SrMgAgZn (R3m)

The starting structure is a calculated one from the Alexandria database (agm005212233).

How was it computed?
Our DFT code relaxed the cell in r2SCAN, with our DFT code's soft PAW datasets, plane waves to 500 eV, Gaussian smearing of 0.1 eV. A copy was also relaxed with the hybrid HSE06 (our DFT code).

Computing times, on virtual CPUs of a shared Intel Xeon server
Method | k-points | One run
r2SCAN (our DFT code) | 9×9×9 | 1.8 min on 1 CPU
r2SCAN+rVV10 (our DFT code) | 9×9×9 | 93 s on 1 CPU
HSE03 (our DFT code) | 7×7×7 | 1.9 min on 4 CPUs
HSE06 (our DFT code) | 7×7×7 | 1.7 min on 4 CPUs
One run is the wall time to compute the 4-atom cell from scratch, at fixed geometry with those k-points, plus any analysis of its bands, orbitals and charges, which differs between methods.

The plasma energy is the unscreened one, from the bands' slopes on the Fermi surface, which was sampled on a fine grid of its own, and not on the k-mesh. It is not the plasmon's energy, which is shifted by transitions between bands. Among metals that have been measured, Drude fits to optical data mostly come within 10% of such values for simple and noble metals. They are up to about 40% lower for transition metals and their compounds, and lower still for strongly correlated ones. The mean over directions is a root mean square. The resistivity is only the part that phonons cause in a perfect, ordered crystal, by the Boltzmann equation with harmonic phonons and no thermal expansion. In tests, half of 74 compounds measured 1.1 to 2 times r2SCAN's value, or 1.2 to 2.1 times PBEsol's, in part from their defects. A quarter measured more, carbides often several times as much, and a few about a third less than was computed. The mean over directions is the inverse of the mean conductivity, and is near a polycrystal's value. HSE06 tends to make a metal's bands too wide and its moments too large, so a GGA is often nearer to measurement.

What does the calculation predict?
Formation energy (eV/atom): r2SCAN gives −0.202, HSE06 gives −0.187
Volume per atom (Å³): r2SCAN gives 25.99, HSE06 gives 26.78
Resistivity from phonons at 300 K (mean over directions), in μΩ cm: r2SCAN gives 14.7
Drude plasma energy (mean over directions), in eV: r2SCAN gives 5.53

It has no band gap in r2SCAN. It has none in HSE03 or HSE06 either. Local-orbital LDA in the program SIESTA disagrees on the volume per atom, giving 24.02 Å³.

What is known of its stability?
At 0 K, r2SCAN finds no imaginary vibration in a supercell of 108 atoms.

Where are the atoms?
data_SrMgAgZn
_symmetry_space_group_name_H-M 'R3m'
_symmetry_Int_Tables_number 160
_cell_length_a 4.693
_cell_length_b 4.693
_cell_length_c 16.347
_cell_angle_alpha 90
_cell_angle_beta 90
_cell_angle_gamma 120
loop_
_atom_site_label
_atom_site_fract_x
_atom_site_fract_y
_atom_site_fract_z
Mg1 0 0 0.4977
Zn1 0 0 0.1956
Sr1 0 0 0
Ag1 0 0 0.8064